Relaxed structures: CaI2

Sheets with different numbers of (0001) layers were taken from layered CaI2, stacked as in the bulk. Each sheet stands free in vacuum, and its atoms and in-plane lattice relaxed.

CaI2 (P-3m1), relaxed in HSE06+D3 (VASP):
{"group": "P-3m1", "cell": {"a": 4.518, "c": 7.162}, "sites": [["Ca", "1a", 0, 0, 0], ["I", "2d", "1/3", "2/3", 0.245]]}

CaI2 (P-3m1), relaxed in rVV10 (our DFT code):
{"group": "P-3m1", "cell": {"a": 4.482, "c": 6.901}, "sites": [["Ca", "1a", 0, 0, 0], ["I", "2d", "1/3", "2/3", 0.2598]]}

CaI2 (P-3m1), relaxed in r2SCAN+D3(BJ) (our DFT code):
{"group": "P-3m1", "cell": {"a": 4.475, "c": 7.001}, "sites": [["Ca", "1a", 0, 0, 0], ["I", "2d", "1/3", "2/3", 0.2526]]}

CaI2 (P-3m1), relaxed in r2SCAN+D3(BJ)-ATM (our DFT code):
{"group": "P-3m1", "cell": {"a": 4.481, "c": 7.03}, "sites": [["Ca", "1a", 0, 0, 0], ["I", "2d", "1/3", "2/3", 0.2515]]}

A sheet of CaI2 (P-3m1), 1 layer, relaxed in HSE06+D3 (VASP):
3
Lattice="4.5168 0 0 -2.2584 3.9117 0 0 0 16.5861" pbc="T T F"
I 2.258 1.304 6.53
Ca 0 0 8.293
I 0 2.608 10.056

A sheet of CaI2 (P-3m1), 1 layer, relaxed in rVV10 (our DFT code):
3
Lattice="4.4785 0 0 -2.2393 3.8785 0 0 0 16.5861" pbc="T T F"
I 2.239 1.293 6.495
Ca 0 0 8.293
I 0 2.586 10.091

A sheet of CaI2 (P-3m1), 1 layer, relaxed in r2SCAN+D3(BJ) (our DFT code):
3
Lattice="4.481 0 0 -2.2405 3.8807 0 0 0 16.5861" pbc="T T F"
I 2.241 1.294 6.519
Ca 0 0 8.293
I 0 2.587 10.067

A sheet of CaI2 (P-3m1), 1 layer, relaxed in r2SCAN+D3(BJ)-ATM (our DFT code):
3
Lattice="4.4833 0 0 -2.2416 3.8826 0 0 0 16.5861" pbc="T T F"
I 2.242 1.294 6.521
Ca 0 0 8.293
I 0 2.588 10.065

A sheet of CaI2 (P-3m1), 2 layers, relaxed in HSE06+D3 (VASP):
6
Lattice="4.5214 0 0 -2.2607 3.9156 0 0 0 23.4863" pbc="T T F"
I 2.261 1.305 6.435
Ca 0 0 8.194
I 0 2.61 9.946
I 2.261 1.305 13.54
Ca 0 0 15.293
I 0 2.61 17.051

A sheet of CaI2 (P-3m1), 2 layers, relaxed in rVV10 (our DFT code):
6
Lattice="4.4787 0 0 -2.2393 3.8786 0 0 0 23.4863" pbc="T T F"
I 2.239 1.293 6.481
Ca 0 0 8.278
I 0 2.586 10.076
I 2.239 1.293 13.411
Ca 0 0 15.208
I 0 2.586 17.005

A sheet of CaI2 (P-3m1), 2 layers, relaxed in r2SCAN+D3(BJ) (our DFT code):
6
Lattice="4.479 0 0 -2.2395 3.8789 0 0 0 23.4863" pbc="T T F"
I 2.239 1.293 6.471
Ca 0 0 8.243
I 0 2.586 10.011
I 2.239 1.293 13.475
Ca 0 0 15.243
I 0 2.586 17.015

A sheet of CaI2 (P-3m1), 2 layers, relaxed in r2SCAN+D3(BJ)-ATM (our DFT code):
6
Lattice="4.4818 0 0 -2.2409 3.8814 0 0 0 23.4863" pbc="T T F"
I 2.241 1.294 6.449
Ca 0 0 8.22
I 0 2.588 9.99
I 2.241 1.294 13.497
Ca 0 0 15.266
I 0 2.588 17.038

A sheet of CaI2 (P-3m1), 4 layers, relaxed in HSE06+D3 (VASP):
12
Lattice="4.522 0 0 -2.261 3.9161 0 0 0 37.2866" pbc="T T F"
I 2.261 1.305 6.116
Ca 0 0 7.876
I 0 2.611 9.632
I 2.261 1.305 13.307
Ca 0 0 15.061
I 0 2.611 16.815
I 2.261 1.305 20.472
Ca 0 0 22.226
I 0 2.611 23.98
I 2.261 1.305 27.655
Ca 0 0 29.411
I 0 2.611 31.171

A sheet of CaI2 (P-3m1), 4 layers, relaxed in rVV10 (our DFT code):
12
Lattice="4.4798 0 0 -2.2399 3.8796 0 0 0 37.2866" pbc="T T F"
I 2.24 1.293 6.475
Ca 0 0 8.271
I 0 2.586 10.068
I 2.24 1.293 13.394
Ca 0 0 15.188
I 0 2.586 16.983
I 2.24 1.293 20.304
Ca 0 0 22.098
I 0 2.586 23.893
I 2.24 1.293 27.219
Ca 0 0 29.016
I 0 2.586 30.812

A sheet of CaI2 (P-3m1), 4 layers, relaxed in r2SCAN+D3(BJ) (our DFT code):
12
Lattice="4.4801 0 0 -2.24 3.8798 0 0 0 37.2866" pbc="T T F"
I 2.24 1.293 6.443
Ca 0 0 8.213
I 0 2.587 9.98
I 2.24 1.293 13.412
Ca 0 0 15.175
I 0 2.587 16.937
I 2.24 1.293 20.349
Ca 0 0 22.112
I 0 2.587 23.875
I 2.24 1.293 27.307
Ca 0 0 29.073
I 0 2.587 30.844

A sheet of CaI2 (P-3m1), 4 layers, relaxed in r2SCAN+D3(BJ)-ATM (our DFT code):
12
Lattice="4.4722 0 0 -2.2361 3.873 0 0 0 37.2866" pbc="T T F"
I 2.236 1.291 6.196
Ca 0 0 7.973
I 0 2.582 9.749
I 2.236 1.291 13.303
Ca 0 0 15.08
I 0 2.582 16.857
I 2.236 1.291 20.43
Ca 0 0 22.207
I 0 2.582 23.984
I 2.236 1.291 27.537
Ca 0 0 29.314
I 0 2.582 31.09
